Computed properties of Rb4F3Cl (C2/m)

This crystal was built from Cs4F3Cl (C2/m; itself made from CsF by substitution) by replacing Cs by Rb.

We optimised the atoms and lattice with plane-wave PBEsol in Quantum ESPRESSO, keeping the symmetry. We then ran the hybrid HSE06@PBE (GPAW) on the result. For comparison we relaxed it with the machine-learned potential SevenNet-l3i5.

Computing times, on virtual CPUs of a shared server
Method | k-points | One run
PBEsol (Quantum ESPRESSO) | 6×6×4 | 4.3 min on 8 CPUs
HSE06@PBE (GPAW) | 4×4×2 | not given
SevenNet-l3i5 | n/a | under 1 s on 1 CPU
One run is the wall time to compute the 8-atom cell from scratch, at fixed geometry with those k-points, plus any analysis of its bands, orbitals and charges, which differs between methods.

The crystal is monoclinic (C2/m). Its primitive cell in fractional coordinates:
a, b, c = 7.135, 7.135, 7.236 Å; α, β, γ = 99.45°, 99.45°, 33.47°
F 0.7545 0.7545 0.2433
F 0.2455 0.2455 0.7567
F 0 0 0
Cl 0.5 0.5 0.5
Rb 0.6263 0.6263 0.8989
Rb 0.3737 0.3737 0.1011
Rb 0.1433 0.1433 0.3569
Rb 0.8567 0.8567 0.6431

Property | Method and value
Band gap (eV) | PBEsol gives 5.03, HSE06@PBE gives 6.53
Formation energy (eV/atom) | PBEsol gives −2.488, SevenNet-l3i5 gives −2.494
Volume per atom (Å³) | PBEsol gives 25.02, SevenNet-l3i5 gives 26.99
Bulk modulus (GPa) | SevenNet-l3i5 gives 18

In PBEsol the gap is direct; the valence edge is mainly Cl p; the conduction edge is mainly Rb s.

At 0 K, SevenNet-l3i5 finds no imaginary vibration in a supercell of 64 atoms.